Relaxed structures: Ti3NbMn4

In Ti3NbMn4, one Ti atom in 12 (14-fold site) was replaced by V, Ta or W. All runs used one cell of 32 atoms, in which the atoms and the lattice relaxed.

Ti3NbMn4 (Pmmm), relaxed in r2SCAN+SOC:
{"group": "Pmmm", "cell": {"a": 2.989, "b": 4.225, "c": 8.419}, "sites": [["Mn", "1f", 0.5, 0.5, 0], ["Mn", "1h", 0.5, 0.5, 0.5], ["Mn", "2s", 0.5, 0, 0.2491], ["Nb", "1c", 0, 0, 0.5], ["Ti", "1a", 0, 0, 0], ["Ti", "2r", 0, 0.5, 0.2446]]}

Ti3NbMn4 (Pmmm), relaxed in HSEsol:
{"group": "Pmmm", "cell": {"a": 2.944, "b": 4.2, "c": 8.268}, "sites": [["Mn", "1f", 0.5, 0.5, 0], ["Mn", "1h", 0.5, 0.5, 0.5], ["Mn", "2s", 0.5, 0, 0.2484], ["Nb", "1c", 0, 0, 0.5], ["Ti", "1a", 0, 0, 0], ["Ti", "2r", 0, 0.5, 0.2437]]}

V substituting for Ti (14-fold site) in Ti3NbMn4 (Pmmm), 1 in 12, relaxed in r2SCAN:
{"group": "Fmm2", "cell": {"a": 8.429, "b": 11.935, "c": 16.801}, "sites": [["Mn", "8c", 0, 0.1225, 0.7526], ["Mn", "8c", 0, 0.1235, 0.998], ["Mn", "8c", 0, 0.1253, 0.4995], ["Mn", "8c", 0, 0.1255, 0.2504], ["Mn", "16e", 0.246, 0.1234, 0.8743], ["Mn", "16e", 0.2499, 0.1251, 0.6255], ["Nb", "8b", 0.25, 0.25, 0.4999], ["Nb", "8d", 0.2495, 0, 0.9996], ["Ti", "4a", 0, 0, 0.1277], ["Ti", "4a", 0, 0, 0.3721], ["Ti", "4a", 0, 0, 0.6278], ["Ti", "8b", 0.25, 0.25, 0.2502], ["Ti", "8c", 0, 0.2495, 0.8723], ["Ti", "8c", 0, 0.2499, 0.6279], ["Ti", "8d", 0.25, 0, 0.2503], ["V", "4a", 0, 0, 0.8717]]}

V substituting for Ti (14-fold site) in Ti3NbMn4 (Pmmm), 1 in 12, relaxed in PBEsol:
{"group": "Fmm2", "cell": {"a": 8.37, "b": 11.846, "c": 16.677}, "sites": [["Mn", "8c", 0, 0.1227, 0.7524], ["Mn", "8c", 0, 0.1237, 0.9982], ["Mn", "8c", 0, 0.1253, 0.4996], ["Mn", "8c", 0, 0.1255, 0.2504], ["Mn", "16e", 0.2463, 0.1235, 0.874], ["Mn", "16e", 0.2499, 0.1251, 0.6258], ["Nb", "8b", 0.25, 0.25, 0.4999], ["Nb", "8d", 0.2494, 0, 0.9995], ["Ti", "4a", 0, 0, 0.1276], ["Ti", "4a", 0, 0, 0.3723], ["Ti", "4a", 0, 0, 0.6277], ["Ti", "8b", 0.25, 0.25, 0.2502], ["Ti", "8c", 0, 0.2494, 0.8724], ["Ti", "8c", 0, 0.2499, 0.6278], ["Ti", "8d", 0.2498, 0, 0.7503], ["V", "4a", 0, 0, 0.8718]]}

V substituting for Ti (14-fold site) in Ti3NbMn4 (Pmmm), 1 in 12, relaxed in r2SCAN+SOC:
{"group": "Fmm2", "cell": {"a": 8.43, "b": 11.932, "c": 16.803}, "sites": [["Mn", "8c", 0, 0.1225, 0.7526], ["Mn", "8c", 0, 0.1236, 0.998], ["Mn", "8c", 0, 0.1253, 0.4995], ["Mn", "8c", 0, 0.1255, 0.2504], ["Mn", "16e", 0.246, 0.1234, 0.8744], ["Mn", "16e", 0.2499, 0.1251, 0.6254], ["Nb", "8b", 0.25, 0.25, 0.4999], ["Nb", "8d", 0.2495, 0, 0.9996], ["Ti", "4a", 0, 0, 0.1276], ["Ti", "4a", 0, 0, 0.3722], ["Ti", "4a", 0, 0, 0.6278], ["Ti", "8b", 0.25, 0.25, 0.2502], ["Ti", "8c", 0, 0.2495, 0.8724], ["Ti", "8c", 0, 0.2499, 0.6278], ["Ti", "8d", 0.25, 0, 0.7503], ["V", "4a", 0, 0, 0.8717]]}

V substituting for Ti (14-fold site) in Ti3NbMn4 (Pmmm), 1 in 12, relaxed in HSE06:
{"group": "Fmm2", "cell": {"a": 8.432, "b": 11.859, "c": 16.692}, "sites": [["Mn", "8c", 0, 0.1215, 0.7528], ["Mn", "8c", 0, 0.1233, 0.9979], ["Mn", "8c", 0, 0.1254, 0.4995], ["Mn", "8c", 0, 0.1258, 0.2504], ["Mn", "16e", 0.2457, 0.1233, 0.8744], ["Mn", "16e", 0.2499, 0.1251, 0.6254], ["Nb", "8b", 0.25, 0.25, 0.4998], ["Nb", "8d", 0.2494, 0, 0.9996], ["Ti", "4a", 0, 0, 0.1278], ["Ti", "4a", 0, 0, 0.3719], ["Ti", "4a", 0, 0, 0.6284], ["Ti", "8b", 0.25, 0.25, 0.2503], ["Ti", "8c", 0, 0.2488, 0.872], ["Ti", "8c", 0, 0.2498, 0.6282], ["Ti", "8d", 0.2493, 0, 0.2503], ["V", "4a", 0, 0, 0.8712]]}

V substituting for Ti (14-fold site) in Ti3NbMn4 (Pmmm), 1 in 12, relaxed in HSEsol:
{"group": "Fmm2", "cell": {"a": 8.346, "b": 11.762, "c": 16.559}, "sites": [["Mn", "8c", 0, 0.1217, 0.7526], ["Mn", "8c", 0, 0.1233, 0.998], ["Mn", "8c", 0, 0.1254, 0.4995], ["Mn", "8c", 0, 0.1258, 0.2505], ["Mn", "16e", 0.2458, 0.1234, 0.8743], ["Mn", "16e", 0.2499, 0.1251, 0.6255], ["Nb", "8b", 0.25, 0.25, 0.4998], ["Nb", "8d", 0.2494, 0, 0.9995], ["Ti", "4a", 0, 0, 0.1278], ["Ti", "4a", 0, 0, 0.3719], ["Ti", "4a", 0, 0, 0.6285], ["Ti", "8b", 0.25, 0.25, 0.2503], ["Ti", "8c", 0, 0.2487, 0.8719], ["Ti", "8c", 0, 0.2498, 0.6283], ["Ti", "8d", 0.2494, 0, 0.2504], ["V", "4a", 0, 0, 0.8711]]}

Ta substituting for Ti (14-fold site) in Ti3NbMn4 (Pmmm), 1 in 12, relaxed in r2SCAN:
{"group": "Fmm2", "cell": {"a": 8.464, "b": 11.981, "c": 16.871}, "sites": [["Mn", "8c", 0, 0.125, 0.2498], ["Mn", "8c", 0, 0.125, 0.0001], ["Mn", "8c", 0, 0.1252, 0.5001], ["Mn", "8c", 0, 0.1253, 0.7497], ["Mn", "16e", 0.2498, 0.1251, 0.3746], ["Mn", "16e", 0.25, 0.1251, 0.6255], ["Nb", "8b", 0.25, 0.25, 0.0003], ["Nb", "8d", 0.2481, 0, 0.501], ["Ta", "4a", 0, 0, 0.8724], ["Ti", "4a", 0, 0, 0.1275], ["Ti", "4a", 0, 0, 0.3722], ["Ti", "4a", 0, 0, 0.628], ["Ti", "8b", 0.25, 0.25, 0.2497], ["Ti", "8c", 0, 0.2485, 0.3722], ["Ti", "8c", 0, 0.2499, 0.1277], ["Ti", "8d", 0.2482, 0, 0.2491]]}

Ta substituting for Ti (14-fold site) in Ti3NbMn4 (Pmmm), 1 in 12, relaxed in PBEsol:
{"group": "Fmm2", "cell": {"a": 8.405, "b": 11.891, "c": 16.747}, "sites": [["Mn", "8c", 0, 0.125, 0.2498], ["Mn", "8c", 0, 0.1252, 0.5001], ["Mn", "8c", 0, 0.1252, 0.0003], ["Mn", "8c", 0, 0.1255, 0.7495], ["Mn", "16e", 0.2494, 0.1253, 0.3743], ["Mn", "16e", 0.25, 0.1251, 0.6258], ["Nb", "8b", 0.25, 0.25, 0.0003], ["Nb", "8d", 0.2481, 0, 0.501], ["Ta", "4a", 0, 0, 0.8725], ["Ti", "4a", 0, 0, 0.1274], ["Ti", "4a", 0, 0, 0.3724], ["Ti", "4a", 0, 0, 0.6278], ["Ti", "8b", 0.25, 0.25, 0.2497], ["Ti", "8c", 0, 0.2485, 0.3724], ["Ti", "8c", 0, 0.2499, 0.1276], ["Ti", "8d", 0.2482, 0, 0.2491]]}

Ta substituting for Ti (14-fold site) in Ti3NbMn4 (Pmmm), 1 in 12, relaxed in r2SCAN+SOC:
{"group": "Fmm2", "cell": {"a": 8.464, "b": 11.977, "c": 16.872}, "sites": [["Mn", "8c", 0, 0.125, 0], ["Mn", "8c", 0, 0.125, 0.2498], ["Mn", "8c", 0, 0.1252, 0.5001], ["Mn", "8c", 0, 0.1253, 0.7498], ["Mn", "16e", 0.2499, 0.1251, 0.3747], ["Mn", "16e", 0.25, 0.1251, 0.6254], ["Nb", "8b", 0.25, 0.25, 0.0003], ["Nb", "8d", 0.2481, 0, 0.5009], ["Ta", "4a", 0, 0, 0.8724], ["Ti", "4a", 0, 0, 0.1274], ["Ti", "4a", 0, 0, 0.3723], ["Ti", "4a", 0, 0, 0.6279], ["Ti", "8b", 0.25, 0.25, 0.2497], ["Ti", "8c", 0, 0.2486, 0.3723], ["Ti", "8c", 0, 0.2499, 0.1277], ["Ti", "8d", 0.2482, 0, 0.2492]]}

Ta substituting for Ti (14-fold site) in Ti3NbMn4 (Pmmm), 1 in 12, relaxed in HSE06:
{"group": "Fmm2", "cell": {"a": 8.474, "b": 11.905, "c": 16.762}, "sites": [["Mn", "8c", 0, 0.125, 0.0002], ["Mn", "8c", 0, 0.1251, 0.5002], ["Mn", "8c", 0, 0.1252, 0.2498], ["Mn", "8c", 0, 0.1252, 0.7497], ["Mn", "16e", 0.2499, 0.125, 0.6254], ["Mn", "16e", 0.2499, 0.125, 0.8746], ["Nb", "8b", 0.25, 0.25, 0.0004], ["Nb", "8d", 0.2478, 0, 0.5011], ["Ta", "4a", 0, 0, 0.8722], ["Ti", "4a", 0, 0, 0.1278], ["Ti", "4a", 0, 0, 0.3718], ["Ti", "4a", 0, 0, 0.6284], ["Ti", "8b", 0.25, 0.25, 0.2496], ["Ti", "8c", 0, 0.2484, 0.3719], ["Ti", "8c", 0, 0.2498, 0.1281], ["Ti", "8d", 0.2476, 0, 0.249]]}

Ta substituting for Ti (14-fold site) in Ti3NbMn4 (Pmmm), 1 in 12, relaxed in HSEsol:
{"group": "Fmm2", "cell": {"a": 8.389, "b": 11.807, "c": 16.627}, "sites": [["Mn", "8c", 0, 0.125, 0.0002], ["Mn", "8c", 0, 0.1251, 0.5002], ["Mn", "8c", 0, 0.1251, 0.2498], ["Mn", "8c", 0, 0.1253, 0.7496], ["Mn", "16e", 0.2499, 0.125, 0.6255], ["Mn", "16e", 0.2499, 0.125, 0.3745], ["Nb", "8b", 0.25, 0.25, 0.0004], ["Nb", "8d", 0.2477, 0, 0.5012], ["Ta", "4a", 0, 0, 0.8721], ["Ti", "4a", 0, 0, 0.1278], ["Ti", "4a", 0, 0, 0.3717], ["Ti", "4a", 0, 0, 0.6285], ["Ti", "8b", 0.25, 0.25, 0.2495], ["Ti", "8c", 0, 0.2483, 0.3718], ["Ti", "8c", 0, 0.2498, 0.1281], ["Ti", "8d", 0.2476, 0, 0.2489]]}

W substituting for Ti (14-fold site) in Ti3NbMn4 (Pmmm), 1 in 12, relaxed in r2SCAN:
{"group": "Fmm2", "cell": {"a": 8.447, "b": 11.962, "c": 16.849}, "sites": [["Mn", "8c", 0, 0.1235, 0.7516], ["Mn", "8c", 0, 0.1239, 0.9986], ["Mn", "8c", 0, 0.1254, 0.2502], ["Mn", "8c", 0, 0.1254, 0.4997], ["Mn", "16e", 0.2471, 0.1239, 0.8745], ["Mn", "16e", 0.2499, 0.1251, 0.6255], ["Nb", "8b", 0.25, 0.25, 0.0003], ["Nb", "8d", 0.2484, 0, 0.5007], ["Ti", "4a", 0, 0, 0.1275], ["Ti", "4a", 0, 0, 0.3721], ["Ti", "4a", 0, 0, 0.628], ["Ti", "8b", 0.25, 0.25, 0.2498], ["Ti", "8c", 0, 0.2491, 0.3723], ["Ti", "8c", 0, 0.2499, 0.1278], ["Ti", "8d", 0.2484, 0, 0.2494], ["W", "4a", 0, 0, 0.8722]]}

W substituting for Ti (14-fold site) in Ti3NbMn4 (Pmmm), 1 in 12, relaxed in PBEsol:
{"group": "Fmm2", "cell": {"a": 8.388, "b": 11.874, "c": 16.722}, "sites": [["Mn", "8c", 0, 0.1239, 0.7512], ["Mn", "8c", 0, 0.1242, 0.999], ["Mn", "8c", 0, 0.1254, 0.2502], ["Mn", "8c", 0, 0.1254, 0.4997], ["Mn", "16e", 0.2478, 0.1242, 0.8742], ["Mn", "16e", 0.2499, 0.1251, 0.6258], ["Nb", "8b", 0.25, 0.25, 0.0003], ["Nb", "8d", 0.2485, 0, 0.5006], ["Ti", "4a", 0, 0, 0.1275], ["Ti", "4a", 0, 0, 0.3722], ["Ti", "4a", 0, 0, 0.6277], ["Ti", "8b", 0.25, 0.25, 0.2498], ["Ti", "8c", 0, 0.2492, 0.3724], ["Ti", "8c", 0, 0.2499, 0.1276], ["Ti", "8d", 0.2485, 0, 0.2494], ["W", "4a", 0, 0, 0.8723]]}

W substituting for Ti (14-fold site) in Ti3NbMn4 (Pmmm), 1 in 12, relaxed in r2SCAN+SOC:
{"group": "Fmm2", "cell": {"a": 8.447, "b": 11.959, "c": 16.85}, "sites": [["Mn", "8c", 0, 0.1235, 0.7516], ["Mn", "8c", 0, 0.1238, 0.9986], ["Mn", "8c", 0, 0.1254, 0.2502], ["Mn", "8c", 0, 0.1254, 0.4997], ["Mn", "16e", 0.2471, 0.1239, 0.8745], ["Mn", "16e", 0.2499, 0.1251, 0.6254], ["Nb", "8b", 0.25, 0.25, 0.0003], ["Nb", "8d", 0.2484, 0, 0.5006], ["Ti", "4a", 0, 0, 0.1275], ["Ti", "4a", 0, 0, 0.3721], ["Ti", "4a", 0, 0, 0.6279], ["Ti", "8b", 0.25, 0.25, 0.2498], ["Ti", "8c", 0, 0.2491, 0.3723], ["Ti", "8c", 0, 0.2499, 0.1277], ["Ti", "8d", 0.2484, 0, 0.2494], ["W", "4a", 0, 0, 0.8722]]}

W substituting for Ti (14-fold site) in Ti3NbMn4 (Pmmm), 1 in 12, relaxed in HSE06:
{"group": "Fmm2", "cell": {"a": 8.434, "b": 11.893, "c": 16.773}, "sites": [["Mn", "8c", 0, 0.1233, 0.7516], ["Mn", "8c", 0, 0.1237, 0.9986], ["Mn", "8c", 0, 0.1254, 0.2502], ["Mn", "8c", 0, 0.1254, 0.4997], ["Mn", "16e", 0.2466, 0.1237, 0.8747], ["Mn", "16e", 0.2498, 0.1251, 0.6252], ["Nb", "8b", 0.25, 0.25, 0.0003], ["Nb", "8d", 0.2482, 0, 0.5008], ["Ti", "4a", 0, 0, 0.1278], ["Ti", "4a", 0, 0, 0.3717], ["Ti", "4a", 0, 0, 0.6283], ["Ti", "8b", 0.25, 0.25, 0.2497], ["Ti", "8c", 0, 0.2492, 0.372], ["Ti", "8c", 0, 0.2498, 0.128], ["Ti", "8d", 0.2486, 0, 0.2493], ["W", "4a", 0, 0, 0.872]]}

W substituting for Ti (14-fold site) in Ti3NbMn4 (Pmmm), 1 in 12, relaxed in HSEsol:
{"group": "Fmm2", "cell": {"a": 8.364, "b": 11.793, "c": 16.622}, "sites": [["Mn", "8c", 0, 0.1234, 0.7515], ["Mn", "8c", 0, 0.1237, 0.9987], ["Mn", "8c", 0, 0.1255, 0.2502], ["Mn", "8c", 0, 0.1255, 0.4997], ["Mn", "16e", 0.2468, 0.1238, 0.8746], ["Mn", "16e", 0.2498, 0.1251, 0.6253], ["Nb", "8b", 0.25, 0.25, 0.0003], ["Nb", "8d", 0.2481, 0, 0.5009], ["Ti", "4a", 0, 0, 0.1278], ["Ti", "4a", 0, 0, 0.3716], ["Ti", "4a", 0, 0, 0.6285], ["Ti", "8b", 0.25, 0.25, 0.2497], ["Ti", "8c", 0, 0.2491, 0.3719], ["Ti", "8c", 0, 0.2498, 0.1281], ["Ti", "8d", 0.2483, 0, 0.2493], ["W", "4a", 0, 0, 0.872]]}
